Monoclinic Ca3MgSi6 from first principles

Ca3MgSi6 was modelled from Mg2C3 (Pnnm) by replacing 75% of the Mg by Ca in an ordered pattern, then replacing C by Si.

r2SCAN: meta-GGA DFT (our DFT code), gave the structure
HSE06: hybrid DFT (our DFT code), relaxed for itself
PBEsol: plane-wave DFT (our DFT code), relaxed for itself
MACE-MPA-0: machine-learned potential, relaxed for itself

Computing times, on virtual CPUs of a shared AMD EPYC server
Method | k-points | One run
r2SCAN (our DFT code) | 5×4×7 | 79 s on 1 CPU
r2SCAN (VASP) | 5×4×7 | not given
PBEsol (our DFT code) | 5×4×7 | 53 s on 1 CPU
rSCAN (VASP) | 5×4×7 | not given
HSE06 (our DFT code) | 5×4×7 | 97 s on 4 CPUs
HISS (our DFT code) | 5×4×7 | 88 s on 4 CPUs
MACE-MPA-0 | n/a | under 1 s on 1 CPU
One run is the wall time to compute the 10-atom cell from scratch, at fixed geometry with those k-points, plus any analysis of its bands, orbitals and charges, which differs between methods.

An atom moved by 1.4 Å as the cell relaxed, so its bonds may not be those that it was built with. The cell's proportions changed by 68% as it relaxed. A machine-learned potential finds that this structure, once disturbed, distorts and gains at least 64 meV per atom. HSE06 tends to make a metal's bands too wide and its moments too large, so a GGA is often nearer to measurement. The density of states is a broadened average over interpolated bands, and can be 20% or more from the value at the Fermi level itself.

Property | Method and value
Formation energy (eV/atom) | r2SCAN gives −0.128, HSE06 gives −0.078, PBEsol gives −0.124, MACE-MPA-0 gives −0.098
Volume per atom (Å³) | r2SCAN gives 24.45, HSE06 gives 24.46, PBEsol gives 23.88, MACE-MPA-0 gives 24.10
Density of states at E_F (states/eV per atom) | r2SCAN gives 0.13, HSE06 gives 0.10, PBEsol gives 0.20

It has no band gap in r2SCAN. It has none in HSE06 either.

At 0 K, MACE-MPA-0 finds almost no stiffness against one strain.

The crystal is monoclinic (Pm). Its primitive cell in extended XYZ format, in Å:
10
Lattice="9.0667 0.1497 0 0.0453 6.496 0 0 0 4.1526" pbc="T T T"
Si 7.813 5.78 0
Si 5.782 2.547 2.076
Si 0.963 6.34 0
Si 6.114 1.158 0
Si 7.563 4.393 2.076
Si 3.638 3.483 2.076
Ca 3.15 1.601 0
Ca 5.043 4.862 0
Ca 8.677 1.588 2.076
Mg 1.373 4.799 2.076